Computed properties of Ag6AlAs (Pmm2)

This crystal was modelled from Ag6InBi (Pmm2; itself made from Ag3Sn by substitution) by replacing In by Al, then replacing Bi by As.

Method
We optimised the atoms and lattice with plane-wave PBE in our DFT code, keeping the symmetry. For comparison we relaxed it with the machine-learned potential MACE-MPA-0.

Computing times, on virtual CPUs of a shared Intel Xeon (Granite Rapids) server
Method | k-points | One run
PBE (our DFT code) | 9×6×8 | 4.7 min on 1 CPU
r2SCAN+rVV10 (our DFT code) | 9×6×8 | 4.4 min on 1 CPU
MACE-MPA-0 | n/a | under 1 s on 1 CPU
One run is the wall time to compute the 8-atom cell from scratch, at fixed geometry with those k-points, plus any analysis of its bands, orbitals and charges, which differs between methods.

The density of states is a broadened average over interpolated bands, and can be 20% or more from the value at the Fermi level itself.

Structure
The crystal is orthorhombic (Pmm2). Its primitive cell in fractional coordinates:
a, b, c = 4.701, 5.942, 5.077 Å; α, β, γ = 90°, 90°, 90°
Ag 0.5 0 0.35
Ag 0 0.5 0.6635
Ag 0 0.2453 0.1653
Ag 0.5 0.2448 0.8326
Ag 0 0.7547 0.1653
Ag 0.5 0.7552 0.8326
Al 0 0 0.678
As 0.5 0.5 0.3125

Stability
At 0 K, MACE-MPA-0 finds no imaginary vibration in a supercell of 64 atoms.

Properties
Property | Method and value
Formation energy (eV/atom) | PBE gives 0.009, MACE-MPA-0 gives 0.021
Volume per atom (Å³) | PBE gives 17.73, MACE-MPA-0 gives 17.74
Bulk modulus (GPa) | MACE-MPA-0 gives 82
Density of states at E_F (states/eV per atom) | PBE gives 0.28

It has no band gap in PBE. Local-orbital LDA in the program SIESTA disagrees on the volume per atom, giving 16.14 Å³.